Relaxed structures: Y6GaTe5

One point defect at a time was put into Y6GaTe5: Y vacancy (site 1 of 2); Y vacancy (site 2 of 2); Te vacancy (site 2 of 3). The perfect cell has 36 atoms. Its lattice was held, and the atoms relaxed.

A neutral Y vacancy (site 1 of 2) in Y6GaTe5 (C2/m), 36-atom cell, relaxed in r2SCAN:
35
Lattice="-1.2727 -6.5052 -7.0967 -1.2727 6.5052 -7.0967 10.0543 0 -7.1053" pbc="T T T"
Y 5.215 0 -19.56
Te 2.483 0 -17.732
Y 7.619 -4.456 -15.859
Y 7.619 4.456 -15.859
Y 3.877 -1.995 -15.831
Y 3.877 1.995 -15.831
Te 8.755 -2.107 -14.238
Ga 4.995 0 -14.156
Te 8.755 2.107 -14.238
Y 6.196 -2.023 -12.526
Y 2.696 0 -12.503
Y 6.196 2.023 -12.526
Te -0.021 -4.247 -10.655
Te 0.062 0 -10.735
Te -0.021 4.247 -10.655
Te 7.533 -4.237 -10.645
Te 3.753 -2.291 -10.63
Te 7.532 0 -10.63
Te 3.753 2.291 -10.63
Te 7.533 4.237 -10.645
Y 1.296 -2 -8.76
Y 4.812 0 -8.788
Y 1.296 2 -8.76
Te 2.496 -4.347 -7.113
Te 6.286 -2.134 -7.09
Ga 2.495 0 -7.104
Ga 10.045 0 -7.106
Te 6.286 2.134 -7.09
Te 2.496 4.347 -7.113
Y 3.667 -2.004 -5.452
Y 3.667 2.004 -5.452
Y -0.134 -4.459 -5.442
Y 0.154 0 -5.439
Y -0.134 4.459 -5.442
Y 2.305 0 -1.687

A neutral Y vacancy (site 1 of 2) in Y6GaTe5 (C2/m), 36-atom cell, relaxed in PBEsol:
35
Lattice="-1.2598 -6.4019 -6.989 -1.2598 6.4019 -6.989 9.9048 0 -6.989" pbc="T T T"
Y 5.094 0 -19.242
Te 2.43 0 -17.455
Y 7.486 -4.366 -15.619
Y 3.79 -1.995 -15.599
Y 3.79 1.995 -15.599
Y 7.486 4.366 -15.619
Te 1.194 -2.114 -13.989
Te 8.591 -2.025 -14.042
Ga 4.972 0 -13.952
Te 8.591 2.025 -14.042
Te 1.194 2.114 -13.989
Y 6.122 -2.037 -12.291
Y 2.656 0 -12.312
Y 6.122 2.037 -12.291
Te 0.041 0 -10.583
Te -0.032 -4.169 -10.495
Te 3.687 -2.261 -10.466
Te 7.417 0 -10.457
Te 3.687 2.261 -10.466
Te -0.032 4.169 -10.495
Te 7.445 -4.214 -10.438
Te 7.445 4.214 -10.438
Y 4.761 0 -8.671
Y 1.258 -1.989 -8.636
Y 1.258 1.989 -8.636
Te 6.191 -2.095 -6.974
Ga 2.453 0 -6.995
Ga 9.893 0 -6.991
Te 6.191 2.095 -6.974
Y -0.136 -4.351 -5.369
Y 3.62 -1.993 -5.356
Y 3.62 1.993 -5.356
Y -0.136 4.351 -5.369
Y 0.128 0 -5.327
Y 2.288 0 -1.683

A neutral Y vacancy (site 2 of 2) in Y6GaTe5 (C2/m), 36-atom cell, relaxed in r2SCAN:
35
Lattice="-1.2727 -6.5052 -7.0967 -1.2727 6.5052 -7.0967 10.0543 0 -7.1053" pbc="T T T"
Y 5.231 0.027 -19.6
Y 7.363 -0.002 -15.896
Y 3.833 2.018 -15.851
Y 7.63 -4.496 -15.834
Y 3.846 -2.004 -15.846
Te 1.231 -2.154 -14.2
Ga 5.01 -0.008 -14.193
Ga 8.77 6.481 -14.219
Y -1.373 -1.977 -12.535
Y 6.208 -2.029 -12.535
Y 2.653 0.033 -12.515
Y 6.168 2.003 -12.55
Te -0.033 -4.239 -10.659
Te 3.741 -2.265 -10.662
Te -0.03 0.034 -10.674
Te 7.534 4.229 -10.651
Te 3.76 6.497 -10.659
Te 7.558 -4.233 -10.647
Te 7.523 0.012 -10.644
Te 3.763 2.276 -10.642
Te 0.005 4.257 -10.635
Y 1.297 -2.01 -8.758
Y 8.899 -2.036 -8.792
Y 4.808 -0.009 -8.791
Y 1.314 1.999 -8.783
Te 2.466 -4.344 -7.084
Te -1.262 -2.181 -7.07
Te 6.284 -2.135 -7.091
Ga 2.495 0.001 -7.102
Te -1.263 2.146 -7.074
Te 6.277 2.143 -7.104
Y 3.65 -2.036 -5.453
Y 0.173 -0.04 -5.409
Y 3.665 2.004 -5.447
Y 2.313 0.007 -1.68

A neutral Y vacancy (site 2 of 2) in Y6GaTe5 (C2/m), 36-atom cell, relaxed in PBEsol:
35
Lattice="-1.2598 -6.4019 -6.989 -1.2598 6.4019 -6.989 9.9048 0 -6.989" pbc="T T T"
Y 5.106 0.029 -19.256
Y 7.277 -0.025 -15.651
Y 7.489 -4.39 -15.61
Y 3.769 -1.994 -15.607
Y 3.751 2.006 -15.609
Y 7.512 4.406 -15.624
Te 1.201 -2.114 -13.986
Ga -2.503 0.021 -13.961
Ga 4.929 -0.01 -13.97
Y -1.345 -1.985 -12.325
Y 6.119 -2.022 -12.324
Y 2.582 0.036 -12.306
Y 6.083 1.99 -12.34
Te -0.039 -4.167 -10.497
Te 7.478 -4.158 -10.476
Te 3.677 -2.24 -10.5
Te 7.408 0.007 -10.472
Te -0.062 0.07 -10.541
Te 3.7 2.251 -10.477
Te -0.021 4.159 -10.497
Te 7.415 4.153 -10.483
Te 3.698 6.393 -10.493
Y 1.253 -1.983 -8.655
Y 4.753 -0.011 -8.68
Y 1.276 1.99 -8.658
Te 2.381 -4.276 -6.96
Te 6.197 -2.091 -6.979
Ga 2.452 0.002 -6.998
Te -1.253 2.107 -6.97
Te 6.181 2.098 -6.991
Te -1.223 -2.183 -6.932
Y 3.609 -2.022 -5.366
Y 3.618 1.991 -5.356
Y 0.14 -0.031 -5.309
Y 2.315 -0.001 -1.696

A neutral Te vacancy (site 2 of 3) in Y6GaTe5 (C2/m), 36-atom cell, relaxed in r2SCAN:
35
Lattice="-1.2727 -6.5052 -7.0967 -1.2727 6.5052 -7.0967 10.0543 0 -7.1053" pbc="T T T"
Y 5.189 0.001 -19.62
Y 7.326 0.001 -15.878
Y 3.818 2 -15.861
Y 7.637 -4.504 -15.837
Y 3.76 -2.038 -15.849
Y 7.651 4.498 -15.842
Te 8.778 -2.144 -14.178
Ga -2.511 -0.023 -14.174
Ga 4.971 -0.023 -14.219
Te 1.23 2.148 -14.196
Te 8.773 2.147 -14.184
Y 6.136 -2.007 -12.559
Y 2.623 -0.058 -12.556
Y 6.151 2.001 -12.564
Y -1.3 -2.038 -12.544
Y -1.357 2 -12.532
Te 7.53 -4.226 -10.652
Te 7.53 -0.003 -10.652
Te 3.713 2.248 -10.695
Te 7.53 4.227 -10.652
Te 0.02 -4.258 -10.601
Te 3.736 -2.267 -10.65
Te -0.007 0.021 -10.605
Te -0.003 4.238 -10.646
Y 4.796 0.02 -8.801
Y 1.337 -2.01 -8.733
Y 1.352 2.09 -8.701
Y 1.11 6.447 -8.74
Te 6.282 -2.144 -7.126
Ga 2.503 0.03 -7.1
Te 6.288 2.147 -7.121
Y 3.669 -2.01 -5.466
Y 3.654 2.09 -5.498
Y 0.21 0.02 -5.399
Te 5.013 0.021 -3.595

A neutral Te vacancy (site 2 of 3) in Y6GaTe5 (C2/m), 36-atom cell, relaxed in PBEsol:
35
Lattice="-1.2598 -6.4019 -6.989 -1.2598 6.4019 -6.989 9.9048 0 -6.989" pbc="T T T"
Y 5.073 0.007 -19.289
Y 7.235 0.007 -15.656
Y 7.503 -4.411 -15.597
Y 3.685 -2.021 -15.628
Y 3.743 1.995 -15.627
Y 7.516 4.407 -15.605
Te 8.642 -2.101 -13.956
Ga -2.486 -0.024 -13.956
Ga 4.89 -0.024 -14
Te 1.202 2.101 -13.978
Te 8.644 2.112 -13.956
Y 6.053 -1.994 -12.351
Y 6.066 1.991 -12.359
Y -1.281 -2.021 -12.328
Y 2.562 -0.055 -12.334
Y -1.34 1.995 -12.329
Te 7.414 -4.143 -10.483
Te 3.677 -2.241 -10.485
Te 7.414 0 -10.483
Te 3.651 2.211 -10.532
Te -0.013 4.161 -10.482
Te 7.414 4.15 -10.483
Te 0.013 -4.191 -10.435
Te -0.013 0.029 -10.437
Y 4.745 0.014 -8.687
Y 1.3 -2.005 -8.612
Y 1.319 2.067 -8.581
Y 1.102 6.347 -8.633
Te 6.187 -2.101 -7.011
Ga 2.462 0.026 -6.989
Te 6.184 2.112 -7.011
Y 3.624 -2.005 -5.366
Y 3.605 2.067 -5.397
Y 0.179 0.014 -5.291
Te 4.937 0.029 -3.541
